Computed properties of Li4AsF (R-3m)

This crystal was modelled from Na4AsF (R-3m; itself made from Na2O by substitution) by replacing Na by Li.

PBEsol: plane-wave DFT (VASP), gave the structure
PET-MAD-S 1.6: machine-learned potential, relaxed for itself

Computing times, on virtual CPUs of a shared server
Method | k-points | One run
PBEsol (VASP) | 9×9×9 | 2.5 min on 2 CPUs
PET-MAD-S 1.6 | n/a | under 1 s on 1 CPU
One run is the wall time to compute the 6-atom cell from scratch, at fixed geometry with those k-points, plus any analysis of its bands, orbitals and charges, which differs between methods.

A machine-learned potential finds that this structure, once disturbed, distorts and gains at least 146 meV per atom.

The crystal is trigonal (R-3m). Its primitive cell in POSCAR format:
Li4AsF
1.0
-4.2804 0 0
2.1402 -3.7069 0
2.1402 1.2356 4.9342
F Li As
1 4 1
Direct
0 0 0
0.5923 0.2962 0.8885
0.2401 0.1201 0.3602
0.7599 0.8799 0.6398
0.4077 0.7038 0.1115
0 0.5 0.5

Property | Method and value
Band gap (eV) | PBEsol gives 1.35
Formation energy (eV/atom) | PBEsol gives −1.272, PET-MAD-S 1.6 gives −1.414
Volume per atom (Å³) | PBEsol gives 13.05, PET-MAD-S 1.6 gives 13.24

In PBEsol the gap is direct; the valence edge is mainly As p; the conduction edge is mainly Li s and As s.

At 0 K, PET-MAD-S 1.6 finds it unstable, with imaginary vibration at the zone centre (down to 220i cm⁻¹).